Trigonal RbCsKCu3P2 from first principles

RbCsKCu3P2 was derived from RbK2Cu3As2 (R-3m) by replacing As by P, then making a 1 + 1 superlattice of K and Cs (0001) planes (on the ordered crystal's own axes).

HSE06: hybrid DFT (our DFT code), gave the structure
r2SCAN: meta-GGA DFT (our DFT code), relaxed for itself
PET-OMat-S+D3(BJ): machine-learned potential, relaxed for itself
TPSS: meta-GGA DFT (VASP), at the HSE06 geometry

Computing times, on virtual CPUs of a shared AMD EPYC server
Method | k-points | One run
HSE06 (our DFT code) | 6×6×6 | 92 s on 6 CPUs
HSE06 (VASP) | 3×3×3 | not given
r2SCAN (our DFT code) | 6×6×6 | 82 s on 1 CPU
TPSS (VASP) | 6×6×6 | not given
TASK (GPAW) | 6×6×6 | not given
DD-r2SCANH (VASP) | 3×3×3 | not given
PET-OMat-S+D3(BJ) | n/a | under 1 s on 1 CPU
One run is the wall time to compute the 8-atom cell from scratch, at fixed geometry with those k-points, plus any analysis of its bands, orbitals and charges, which differs between methods. One run of DD-r2SCANH (VASP) leaves out the run for its permittivity. Semilocal runs correct the energies, forces and stresses of HSE06 (VASP) for a coarse k-mesh, and a single run's time leaves them out.

The formation energy's elemental references include orthorhombic P.

{"space_group": "R3m (No. 160, hexagonal axes)", "abc_angstrom": [6.064, 6.064, 20.226], "angles": [90, 90, 120], "sites": [["Cs", "3a", 0, 0, 0.4078], ["K", "3a", 0, 0, 0.5917], ["Cu", "9b", 0.3303, 0.1652, 0.1668], ["P", "3a", 0, 0, 0.2371], ["P", "3a", 0, 0, 0.7641], ["Rb", "3a", 0, 0, 0.9988]]}

Band gap (eV): HSE06 gives 2.10, r2SCAN gives 1.59, TPSS gives 1.40
Formation energy (eV/atom): HSE06 gives −0.368, r2SCAN gives −0.377, PET-OMat-S+D3(BJ) gives −0.248
Volume per atom (Å³): HSE06 gives 26.83, r2SCAN gives 26.14, PET-OMat-S+D3(BJ) gives 24.93
Bulk modulus (GPa): PET-OMat-S+D3(BJ) gives 27
Harmonic-mean electron mass (m_e): HSE06 gives 0.470, r2SCAN gives 0.480
Harmonic-mean hole mass (m_e): HSE06 gives 1.07, r2SCAN gives 1.22
Shear modulus (GPa): PET-OMat-S+D3(BJ) gives 9

In HSE06 the gap is direct.

At 0 K, PBEsol in our DFT code finds no imaginary vibration at the zone centre.